Orthorhombic Ca4Co2NiPtN4 from first principles

Ca4Co2NiPtN4 was derived from Ca2CoNiN2 (Pmmm) by replacing 50% of the Ni by Pt in an ordered pattern.

Method
r2SCAN: meta-GGA DFT (our DFT code), gave the structure
HSE06: hybrid DFT (our DFT code), relaxed for itself
PBEsol: plane-wave DFT (our DFT code), relaxed for itself

Computing times, on virtual CPUs of a shared AMD EPYC server
Method | k-points | One run
r2SCAN (our DFT code) | 7×7×7 | 1.7 min on 1 CPU
PBEsol (our DFT code) | 7×7×7 | 67 s on 1 CPU
r2SCAN+rVV10 (VASP) | 7×7×7 | not given
OFR2 (VASP) | 7×7×7 | not given
HSE06 (our DFT code) | 7×7×7 | 50 s on 12 CPUs
One run is the wall time to compute the 12-atom cell from scratch, at fixed geometry with those k-points, plus any analysis of its bands, orbitals and charges, which differs between methods.

The properties listed below are for a state with no moment on Co or Ni. Bulk Ca4Co2NiPtN4 was computed without spin, since parallel spins gain little or nothing in it. At its relaxed geometry under PBEsol, an antiparallel start keeps its moments and ends about 10 meV per magnetic atom lower, which may be the k-mesh's error, so whether it is magnetic is left open. HSE06 tends to make a metal's bands too wide and its moments too large, so a GGA is often nearer to measurement. The density of states is a broadened average over interpolated bands, and can be 20% or more from the value at the Fermi level itself.

Structure
The crystal is orthorhombic (Fmmm). Its primitive cell in extended XYZ format, in Å:
12
Lattice="-3.4858 3.6538 0 -3.4858 -3.6538 0 3.4858 0 7.0826" pbc="T T T"
N -5.229 -0.096 0
N -1.743 0.096 0
N 0 1.827 3.541
N 0 -1.827 3.541
Ca 0 0 1.809
Ca -3.486 0 1.809
Ca 0 0 5.274
Ca -3.486 0 5.274
Co -1.743 -1.827 3.535
Co -1.743 1.827 3.548
Pt -1.743 -1.827 0
Ni -1.743 1.827 0

Properties
Formation energy (eV/atom): r2SCAN gives −0.711, HSE06 gives −0.494, PBEsol gives −0.722
Volume per atom (Å³): r2SCAN gives 15.03, HSE06 gives 15.06, PBEsol gives 14.74
Bulk modulus (GPa): HSE06 gives 119, PBEsol gives 121
Density of states within 0.4 eV of E_F (states/eV per atom): r2SCAN gives 0.51, HSE06 gives 0.30, PBEsol gives 0.58

It has no band gap in r2SCAN. It has none in HSE06 either. LDA in the program VASP disagrees on the formation energy, giving −0.916 eV/atom. PBEsol+DMFT in the program w2dynamics has no result, as it moved more charge than its fixed density allows.

Stability
At 0 K, r2SCAN finds no imaginary vibration at the zone centre. Its r2SCAN energy of mixing from Ca2CoNiN2 and Ca2CoPtN2 in the Pmmm structure is −12 meV/atom.